Relaxed structures: YScAl2N4

Biaxial strain was applied to YScAl2N4 in the (100) plane. Positive strain is tensile. Indices refer to the conventional cell of the ordered crystal (Pmm2). The atoms and the rest of the lattice relaxed, so that the only stress is the imposed one.

YScAl2N4 (Pmm2), -0.75% biaxial strain in the (100) plane, relaxed in PBE (VASP):
{"group": "Pmm2", "cell": {"a": 3.089, "b": 4.557, "c": 6.143}, "sites": [["Al", "1a", 0, 0, 0.4927], ["Al", "1d", 0.5, 0.5, 0.2499], ["N", "1b", 0, 0.5, 0.0263], ["N", "1b", 0, 0.5, 0.4646], ["N", "1c", 0.5, 0, 0.2714], ["N", "1c", 0.5, 0, 0.7381], ["Sc", "1a", 0, 0, 0.0183], ["Y", "1d", 0.5, 0.5, 0.7388]]}

YScAl2N4 (Pmm2), -1.5% biaxial strain in the (100) plane, relaxed in PBE (VASP):
{"group": "Pmm2", "cell": {"a": 3.099, "b": 4.523, "c": 6.096}, "sites": [["Al", "1a", 0, 0, 0.4928], ["Al", "1d", 0.5, 0.5, 0.2496], ["N", "1b", 0, 0.5, 0.0259], ["N", "1b", 0, 0.5, 0.4648], ["N", "1c", 0.5, 0, 0.2714], ["N", "1c", 0.5, 0, 0.739], ["Sc", "1a", 0, 0, 0.0177], ["Y", "1d", 0.5, 0.5, 0.7388]]}

YScAl2N4 (Pmm2), -2.25% biaxial strain in the (100) plane, relaxed in PBE (VASP):
{"group": "Pmm2", "cell": {"a": 3.11, "b": 4.489, "c": 6.05}, "sites": [["Al", "1a", 0, 0, 0.493], ["Al", "1d", 0.5, 0.5, 0.2493], ["N", "1b", 0, 0.5, 0.0254], ["N", "1b", 0, 0.5, 0.465], ["N", "1c", 0.5, 0, 0.2715], ["N", "1c", 0.5, 0, 0.7399], ["Sc", "1a", 0, 0, 0.0172], ["Y", "1d", 0.5, 0.5, 0.7387]]}

YScAl2N4 (Pmm2), -2.25% biaxial strain in the (100) plane, other dimensions held, relaxed in PBE (VASP):
{"group": "Pmm2", "cell": {"a": 3.079, "b": 4.489, "c": 6.05}, "sites": [["Al", "1a", 0, 0, 0.4931], ["Al", "1d", 0.5, 0.5, 0.2494], ["N", "1b", 0, 0.5, 0.026], ["N", "1b", 0, 0.5, 0.4646], ["N", "1c", 0.5, 0, 0.2716], ["N", "1c", 0.5, 0, 0.739], ["Sc", "1a", 0, 0, 0.0174], ["Y", "1d", 0.5, 0.5, 0.7388]]}
